Trigonal V2WMoTe8 from first principles

The starting structure is that of MoTe2 (P6_3/mmc), with 1/2 of the Mo replaced by V and 1/4 of the Mo replaced by W in one ordered arrangement.

The geometry is from rev-vdW-DF2 (VASP, 500 eV cutoff) under symmetry constraints. Single-point runs followed with revTPSS (VASP).

Computing times, on virtual CPUs of a shared server
Method | k-points | One run
rev-vdW-DF2 (VASP) | 11×11×1 | 5.1 min on 16 CPUs
revTPSS (VASP) | 11×11×1 | 33 min on 6 CPUs
One run is the wall time to compute the 12-atom cell from scratch, at fixed geometry with those k-points, plus any analysis of its bands, orbitals and charges, which differs between methods.

The density of states is a broadened average over interpolated bands, and can be 20% or more from the value at the Fermi level itself. The spins were started parallel, and another order may lie lower.

data_V2WMoTe8
_symmetry_space_group_name_H-M 'P3m1'
_symmetry_Int_Tables_number 156
_cell_length_a 3.559
_cell_length_b 3.559
_cell_length_c 27.613
_cell_angle_alpha 90
_cell_angle_beta 90
_cell_angle_gamma 120
loop_
_atom_site_label
_atom_site_fract_x
_atom_site_fract_y
_atom_site_fract_z
V1 0.3333 0.6667 0.627
V2 0.6667 0.3333 0.8736
Mo1 0.3333 0.6667 0.1226
Te1 0.3333 0.6667 0.3111
Te2 0.6667 0.3333 0.0573
Te3 0.6667 0.3333 0.1881
Te4 0.3333 0.6667 0.4424
Te5 0.3333 0.6667 0.8104
Te6 0.6667 0.3333 0.5636
Te7 0.6667 0.3333 0.6902
Te8 0.3333 0.6667 0.937
W1 0.6667 0.3333 0.3768

Property | Method and value
Formation energy (eV/atom) | rev-vdW-DF2 gives −0.225
Spin moment per atom (μB) | rev-vdW-DF2 gives 0.14, revTPSS gives 0.15
Volume per atom (Å³) | rev-vdW-DF2 gives 25.24
Density of states within 0.4 eV of E_F (states/eV per atom) | rev-vdW-DF2 gives 0.36, revTPSS gives 0.31

It has no band gap in rev-vdW-DF2, and the states at the Fermi level are mainly V d and Te p.